Relaxed structures: Sc3Ga2N5

In Sc3Ga2N5, every Sc atom was replaced by Y or In. Each began in the structure of Sc3Ga2N5, and the atoms and the lattice relaxed within its symmetry.

Y3Ga2N5 (C2/m), held on the lattice of Sc3Ga2N5, relaxed in PBEsol (VASP):
{"group": "C2/m", "cell": {"a": 9.69, "b": 4.438, "c": 6.796, "beta": 133.59}, "sites": [["Ga", "4i", 0.2003, 0, 0.0986], ["N", "2d", 0, 0.5, 0.5], ["N", "4i", 0.1008, 0, 0.2796], ["N", "4i", 0.2088, 0.5, 0.0846], ["Y", "2c", 0, 0, 0.5], ["Y", "4i", 0.0989, 0.5, 0.2894]]}
